Relaxed structures: SnGeSe4

Sheets with different numbers of (100) layers were taken from layered SnGeSe4, stacked as in the bulk. Indices refer to the conventional cell of the ordered crystal (C2/m). On the hexagonal axes of the simpler crystal in which Ge and Sn aren't told apart, (100) is of the type {0001}. Each sheet stands free in vacuum, and its atoms and in-plane lattice relaxed.

A sheet of SnGeSe4 (C2/m), 1 layer, relaxed in PBE+D3(BJ) (GPAW):
6
Lattice="6.4291 0 0 0 3.7097 0 0 0 16.1092" pbc="T T F"
Se 2.047 0 6.481
Se 5.44 1.855 6.519
Ge 0 0 8.055
Sn 3.215 1.855 8.055
Se 4.382 0 9.628
Se 0.989 1.855 9.59
